Relaxed structures: SiC

In SiC, one Si atom in 20 (site 3 of 5) was replaced by P, Sb or Bi. All runs used one cell of 40 atoms, in which the atoms and the lattice relaxed.

P substituting for Si (site 3 of 5) in SiC (P3m1), 1 in 20, relaxed in r2SCAN (VASP):
{"group": "P3m1", "cell": {"a": 6.149, "c": 12.547}, "sites": [["C", "1a", 0, 0, 0.1452], ["C", "1a", 0, 0, 0.75], ["C", "1b", "1/3", "2/3", 0.5493], ["C", "1b", "1/3", "2/3", 0.9508], ["C", "1c", "2/3", "1/3", 0.35], ["C", "3d", 0.1659, 0.3318, 0.3492], ["C", "3d", 0.3254, 0.1627, 0.9522], ["C", "3d", 0.3333, 0.1667, 0.5496], ["C", "3d", 0.5001, 0.0002, 0.7509], ["C", "3d", 0.5001, 0.0003, 0.1506], ["P", "1a", 0, 0, 0.0015], ["Si", "1a", 0, 0, 0.5984], ["Si", "1b", "1/3", "2/3", 0.3982], ["Si", "1b", "1/3", "2/3", 0.8003], ["Si", "1c", "2/3", "1/3", 0.2007], ["Si", "3d", 0.0037, 0.5019, 0.0028], ["Si", "3d", 0.1678, 0.3355, 0.1998], ["Si", "3d", 0.3321, 0.1661, 0.7991], ["Si", "3d", 0.3337, 0.1668, 0.3989], ["Si", "3d", 0.5, 0.0001, 0.5987]]}

P substituting for Si (site 3 of 5) in SiC (P3m1), 1 in 20, relaxed in PBE (GPAW):
{"group": "P3m1", "cell": {"a": 6.197, "c": 12.641}, "sites": [["C", "1a", 0, 0, 0.1453], ["C", "1a", 0, 0, 0.75], ["C", "1b", "1/3", "2/3", 0.5493], ["C", "1b", "1/3", "2/3", 0.9508], ["C", "1c", "2/3", "1/3", 0.35], ["C", "3d", 0.1659, 0.3318, 0.3492], ["C", "3d", 0.3255, 0.1628, 0.9522], ["C", "3d", 0.3333, 0.1667, 0.5497], ["C", "3d", 0.5001, 0.0002, 0.7509], ["C", "3d", 0.5001, 0.0003, 0.1507], ["P", "1a", 0, 0, 0.0014], ["Si", "1a", 0, 0, 0.5984], ["Si", "1b", "1/3", "2/3", 0.3981], ["Si", "1b", "1/3", "2/3", 0.8003], ["Si", "1c", "2/3", "1/3", 0.2007], ["Si", "3d", 0.0037, 0.5018, 0.0027], ["Si", "3d", 0.1677, 0.3354, 0.1998], ["Si", "3d", 0.3322, 0.1661, 0.7992], ["Si", "3d", 0.3337, 0.1668, 0.3989], ["Si", "3d", 0.5, 0, 0.5987]]}

Sb substituting for Si (site 3 of 5) in SiC (P3m1), 1 in 20, relaxed in r2SCAN (VASP):
{"group": "P3m1", "cell": {"a": 6.204, "c": 12.674}, "sites": [["C", "1a", 0, 0, 0.166], ["C", "1a", 0, 0, 0.7506], ["C", "1b", "1/3", "2/3", 0.5501], ["C", "1b", "1/3", "2/3", 0.9493], ["C", "1c", "2/3", "1/3", 0.3504], ["C", "3d", 0.001, 0.5005, 0.7477], ["C", "3d", 0.1678, 0.3356, 0.3524], ["C", "3d", 0.3332, 0.1666, 0.5495], ["C", "3d", 0.3576, 0.1788, 0.9453], ["C", "3d", 0.5002, 0.0004, 0.1504], ["Sb", "1a", 0, 0, 0.0033], ["Si", "1a", 0, 0, 0.598], ["Si", "1b", "1/3", "2/3", 0.4016], ["Si", "1b", "1/3", "2/3", 0.798], ["Si", "1c", "2/3", "1/3", 0.2013], ["Si", "3d", 0.0005, 0.5002, 0.5974], ["Si", "3d", 0.0016, 0.5008, 0.0013], ["Si", "3d", 0.1697, 0.3395, 0.2048], ["Si", "3d", 0.3339, 0.1669, 0.3996], ["Si", "3d", 0.3374, 0.1687, 0.7954]]}

Sb substituting for Si (site 3 of 5) in SiC (P3m1), 1 in 20, relaxed in PBE (GPAW):
{"group": "P3m1", "cell": {"a": 6.249, "c": 12.764}, "sites": [["C", "1a", 0, 0, 0.1655], ["C", "1a", 0, 0, 0.7505], ["C", "1b", "1/3", "2/3", 0.5501], ["C", "1b", "1/3", "2/3", 0.9493], ["C", "1c", "2/3", "1/3", 0.3504], ["C", "3d", 0.001, 0.5005, 0.7477], ["C", "3d", 0.1677, 0.3355, 0.3523], ["C", "3d", 0.3332, 0.1666, 0.5495], ["C", "3d", 0.3568, 0.1784, 0.9455], ["C", "3d", 0.5002, 0.0005, 0.1505], ["Sb", "1a", 0, 0, 0.0032], ["Si", "1a", 0, 0, 0.598], ["Si", "1b", "1/3", "2/3", 0.4015], ["Si", "1b", "1/3", "2/3", 0.7981], ["Si", "1c", "2/3", "1/3", 0.2013], ["Si", "3d", 0.0004, 0.5002, 0.5974], ["Si", "3d", 0.0018, 0.5009, 0.0015], ["Si", "3d", 0.1698, 0.3396, 0.2047], ["Si", "3d", 0.3338, 0.1669, 0.3996], ["Si", "3d", 0.3373, 0.1686, 0.7954]]}

Bi substituting for Si (site 3 of 5) in SiC (P3m1), 1 in 20, relaxed in r2SCAN (VASP):
{"group": "P3m1", "cell": {"a": 6.224, "c": 12.729}, "sites": [["Bi", "1a", 0, 0, 0.0043], ["C", "1a", 0, 0, 0.1746], ["C", "1a", 0, 0, 0.7509], ["C", "1b", "1/3", "2/3", 0.5505], ["C", "1b", "1/3", "2/3", 0.9486], ["C", "1c", "2/3", "1/3", 0.3503], ["C", "3d", 0.0016, 0.5008, 0.7465], ["C", "3d", 0.1687, 0.3373, 0.3536], ["C", "3d", 0.3332, 0.1666, 0.5494], ["C", "3d", 0.3703, 0.1851, 0.9423], ["C", "3d", 0.5001, 0.0002, 0.1501], ["Si", "1a", 0, 0, 0.5986], ["Si", "1b", "1/3", "2/3", 0.4034], ["Si", "1b", "1/3", "2/3", 0.797], ["Si", "1c", "2/3", "1/3", 0.2011], ["Si", "3d", 0.0008, 0.5004, 0.5974], ["Si", "3d", 0.1702, 0.3403, 0.2065], ["Si", "3d", 0.334, 0.167, 0.4002], ["Si", "3d", 0.3397, 0.1698, 0.7945], ["Si", "3d", 0.5, 0.0001, 0.9998]]}

Bi substituting for Si (site 3 of 5) in SiC (P3m1), 1 in 20, relaxed in PBE (GPAW):
{"group": "P3m1", "cell": {"a": 6.27, "c": 12.817}, "sites": [["Bi", "1a", 0, 0, 0.0042], ["C", "1a", 0, 0, 0.1741], ["C", "1a", 0, 0, 0.7509], ["C", "1b", "1/3", "2/3", 0.5505], ["C", "1b", "1/3", "2/3", 0.9486], ["C", "1c", "2/3", "1/3", 0.3504], ["C", "3d", 0.0016, 0.5008, 0.7465], ["C", "3d", 0.1686, 0.3372, 0.3535], ["C", "3d", 0.3332, 0.1666, 0.5494], ["C", "3d", 0.3698, 0.1849, 0.9424], ["C", "3d", 0.5002, 0.0003, 0.1502], ["Si", "1a", 0, 0, 0.5986], ["Si", "1b", "1/3", "2/3", 0.4033], ["Si", "1b", "1/3", "2/3", 0.7971], ["Si", "1c", "2/3", "1/3", 0.2011], ["Si", "3d", 0.0004, 0.5002, 0.0001], ["Si", "3d", 0.0008, 0.5004, 0.5973], ["Si", "3d", 0.1703, 0.3405, 0.2063], ["Si", "3d", 0.334, 0.167, 0.4001], ["Si", "3d", 0.3396, 0.1698, 0.7944]]}
